Crystal record: La4FeCo3Si4 (I-42m)

La4FeCo3Si4 was modelled from LaFeSi (P4/nmm) by replacing 75% of the Fe by Mn in an ordered pattern, then replacing Mn by Co.

Method
Structure relaxed by PBEsol in the program Quantum ESPRESSO. Relaxed separately: the machine-learned potential SevenNet-l3i5.

Computing times, on virtual CPUs of a shared Intel Xeon (Granite Rapids) server
Method | k-points | One run
PBEsol (Quantum ESPRESSO) | 5×5×5 | 5.6 min on 8 CPUs
SevenNet-l3i5 | n/a | under 1 s on 1 CPU
One run is the wall time to compute the 12-atom cell from scratch, at fixed geometry with those k-points, plus any analysis of its bands, orbitals and charges, which differs between methods.

The density of states is a broadened average over interpolated bands, and can be 20% or more from the value at the Fermi level itself. The spins were started parallel, and another order may lie lower.

Structure
data_La4FeCo3Si4
_symmetry_space_group_name_H-M 'I-42m'
_symmetry_Int_Tables_number 121
_cell_length_a 5.619
_cell_length_b 5.619
_cell_length_c 14.485
_cell_angle_alpha 90
_cell_angle_beta 90
_cell_angle_gamma 90
loop_
_atom_site_label
_atom_site_fract_x
_atom_site_fract_y
_atom_site_fract_z
Si1 0.2508 0.2508 0.0798
Co1 0 0.5 0
Co2 0 0 0
Fe1 0 0 0.5
La1 0.2497 0.2497 0.3427

Properties
Formation energy (eV/atom): PBEsol gives −0.697, SevenNet-l3i5 gives −0.698
Spin moment per atom (μB): PBEsol gives 0.02
Volume per atom (Å³): PBEsol gives 19.05, SevenNet-l3i5 gives 20.45
Bulk modulus (GPa): SevenNet-l3i5 gives 44
Density of states within 0.4 eV of E_F (states/eV per atom): PBEsol gives 0.63

It has no band gap in PBEsol, and the states at the Fermi level are mainly Co d and La d. PBEsol in our DFT code has no result, as its electronic state failed the program's own checks. r2SCAN in our DFT code has no result, as it didn't converge within the allowed steps.

Stability
At 0 K, SevenNet-l3i5 finds no imaginary vibration in a supercell of 48 atoms.